Relaxed structures: SnSiGe2

In SnSiGe2, one Sn atom in 9 was replaced by Al, In or Ta. All runs used one cell of 36 atoms, in which the atoms and the lattice relaxed.

Al substituting for Sn in SnSiGe2 (P3m1), 1 in 9, relaxed in PBE (VASP):
{"group": "R3m", "cell": {"a": 12.364, "c": 20.679}, "sites": [["Al", "3a", 0, 0, 0.9004], ["Ge", "3a", 0, 0, 0.1051], ["Ge", "3a", 0, 0, 0.4383], ["Ge", "3a", 0, 0, 0.7779], ["Ge", "9b", 0.2084, 0.1042, 0.9506], ["Ge", "9b", 0.2219, 0.4438, 0.9517], ["Ge", "9b", 0.222, 0.444, 0.2857], ["Ge", "18c", 0.0002, 0.333, 0.7719], ["Si", "9b", 0.2195, 0.1097, 0.7363], ["Si", "9b", 0.222, 0.444, 0.0689], ["Si", "9b", 0.2221, 0.1111, 0.0678], ["Sn", "3a", 0, 0, 0.2345], ["Sn", "3a", 0, 0, 0.568], ["Sn", "18c", 0.004, 0.335, 0.5685]]}

In substituting for Sn in SnSiGe2 (P3m1), 1 in 9, relaxed in PBE (VASP):
{"group": "R3m", "cell": {"a": 12.412, "c": 20.769}, "sites": [["Ge", "3a", 0, 0, 0.105], ["Ge", "3a", 0, 0, 0.4389], ["Ge", "3a", 0, 0, 0.7717], ["Ge", "9b", 0.2179, 0.109, 0.2866], ["Ge", "9b", 0.2217, 0.4433, 0.6179], ["Ge", "9b", 0.2218, 0.4436, 0.2851], ["Ge", "18c", 0.0012, 0.334, 0.7722], ["In", "3a", 0, 0, 0.2319], ["Si", "9b", 0.2207, 0.1103, 0.068], ["Si", "9b", 0.2216, 0.4432, 0.0696], ["Si", "9b", 0.222, 0.444, 0.4024], ["Sn", "3a", 0, 0, 0.5684], ["Sn", "3a", 0, 0, 0.9015], ["Sn", "18c", 0.003, 0.3346, 0.9018]]}

Ta substituting for Sn in SnSiGe2 (P3m1), 1 in 9, relaxed in PBE (VASP):
{"group": "R3m", "cell": {"a": 12.361, "c": 20.811}, "sites": [["Ge", "3a", 0, 0, 0.1069], ["Ge", "3a", 0, 0, 0.4381], ["Ge", "3a", 0, 0, 0.7725], ["Ge", "9b", 0.2053, 0.1026, 0.9553], ["Ge", "9b", 0.2216, 0.4433, 0.952], ["Ge", "9b", 0.2218, 0.4435, 0.2837], ["Ge", "18c", 0.002, 0.3337, 0.4382], ["Si", "9b", 0.221, 0.1105, 0.7338], ["Si", "9b", 0.2219, 0.4437, 0.7381], ["Si", "9b", 0.2221, 0.4441, 0.069], ["Sn", "3a", 0, 0, 0.2359], ["Sn", "3a", 0, 0, 0.5675], ["Sn", "18c", 0.0054, 0.3378, 0.5678], ["Ta", "3a", 0, 0, 0.8978]]}
